Computed properties of SbScSe2Te (R3m)

This crystal was built from SbGaSe2Te (R3m; itself made from Sb2Se2Te by substitution) by replacing Ga by Sc.

We optimised the atoms and lattice with plane-wave PBE+D3(BJ), keeping the symmetry. We then ran the hybrid r2SCAN0 on the result. For comparison we relaxed it with the machine-learned potential SevenNet-0+D3(BJ).

Computing times, on virtual CPUs of a shared Intel Xeon (Granite Rapids) server
Method | k-points | One run
PBE+D3(BJ) | 7×7×7 | 69 s on 1 CPU
r2SCAN+D3(BJ)-ATM | 7×7×7 | 50 s on 1 CPU
r2SCAN0 | 4×4×4 | 5.3 min on 1 CPU
SevenNet-0+D3(BJ) | n/a | under 1 s on 1 CPU
One run is the wall time to compute the 5-atom cell from scratch, at fixed geometry with those k-points, plus any analysis of its bands, orbitals and charges, which differs between methods.

Spin-orbit coupling is left out of the properties listed below, though the crystal holds Te. In PBE+D3(BJ), the valence edge lies off the points of symmetry and was only roughly located, which at times puts the hole mass 10% or more off.

Property | Method and value
Band gap (eV) | PBE+D3(BJ) gives 0.51, r2SCAN0 gives 1.33
Formation energy (eV/atom) | PBE+D3(BJ) gives −0.817, SevenNet-0+D3(BJ) gives −0.857
Volume per atom (Å³) | PBE+D3(BJ) gives 26.22, SevenNet-0+D3(BJ) gives 26.21
Bulk modulus (GPa) | SevenNet-0+D3(BJ) gives 41
Harmonic-mean electron mass (m_e) | PBE+D3(BJ) gives 0.543
Harmonic-mean hole mass (m_e) | PBE+D3(BJ) gives 0.53

In PBE+D3(BJ) the gap is indirect; the conduction edge is mainly Sc d and Sb p.

At 0 K, PBE+D3(BJ) finds no imaginary vibration at the zone centre.

The crystal is trigonal (R3m). Its primitive cell in JSON:
{"lattice_angstrom": [[1.9918, 1.1499, 9.5394], [-1.9918, 1.1499, 9.5394], [0.0, -2.2999, 9.5394]], "species": ["Sc", "Se", "Se", "Sb", "Te"], "fractional": [[0.3998, 0.3998, 0.3998], [0.0112, 0.0112, 0.0112], [0.22, 0.22, 0.22], [0.607, 0.607, 0.607], [0.7911, 0.7911, 0.7911]]}